Relaxed structures: InGaSSe

In InGaSSe, one Se atom in 7 was replaced by As, Sb or I. All runs used one cell of 28 atoms, in which the atoms and the lattice relaxed.

As substituting for Se in InGaSSe (R3m), 1 in 7, relaxed in PBE+D3(BJ) (VASP):
{"group": "R3", "cell": {"a": 10.165, "c": 23.51}, "sites": [["As", "3a", 0, 0, 0.0437], ["Ga", "3a", 0, 0, 0.4299], ["Ga", "9b", 0.047, 0.2322, 0.0921], ["Ga", "9b", 0.1421, 0.7128, 0.4288], ["In", "3a", 0, 0, 0.5411], ["In", "9b", 0.0478, 0.2401, 0.2048], ["In", "9b", 0.1426, 0.714, 0.5403], ["S", "3a", 0, 0, 0.2552], ["S", "9b", 0.0473, 0.2379, 0.925], ["S", "9b", 0.1423, 0.7152, 0.2583], ["Se", "9b", 0.0453, 0.236, 0.7143], ["Se", "9b", 0.1434, 0.7119, 0.0478]]}

Sb substituting for Se in InGaSSe (R3m), 1 in 7, relaxed in PBE+D3(BJ) (VASP):
{"group": "R3", "cell": {"a": 10.221, "c": 23.617}, "sites": [["Ga", "3a", 0, 0, 0.1403], ["Ga", "9b", 0.0425, 0.8067, 0.809], ["Ga", "9b", 0.1394, 0.4222, 0.1451], ["In", "3a", 0, 0, 0.0295], ["In", "9b", 0.0467, 0.8084, 0.6981], ["In", "9b", 0.1407, 0.4246, 0.033], ["S", "3a", 0, 0, 0.3179], ["S", "9b", 0.0471, 0.8079, 0.9797], ["S", "9b", 0.1428, 0.4296, 0.3138], ["Sb", "3a", 0, 0, 0.5329], ["Se", "9b", 0.0413, 0.8101, 0.1898], ["Se", "9b", 0.1417, 0.4343, 0.5233]]}

I substituting for Se in InGaSSe (R3m), 1 in 7, spin-polarized, relaxed in PBE+D3(BJ) (VASP):
{"group": "R3", "cell": {"a": 10.206, "c": 24.045}, "sites": [["Ga", "3a", 0, 0, 0.143], ["Ga", "9b", 0.0445, 0.807, 0.8098], ["Ga", "9b", 0.1175, 0.3946, 0.1389], ["I", "3a", 0, 0, 0.5237], ["In", "3a", 0, 0, 0.0332], ["In", "9b", 0.0484, 0.8088, 0.7004], ["In", "9b", 0.1399, 0.4232, 0.0304], ["S", "3a", 0, 0, 0.3176], ["S", "9b", 0.044, 0.8083, 0.9811], ["S", "9b", 0.1453, 0.4312, 0.3158], ["Se", "9b", 0.044, 0.8089, 0.1921], ["Se", "9b", 0.142, 0.4315, 0.5246]]}
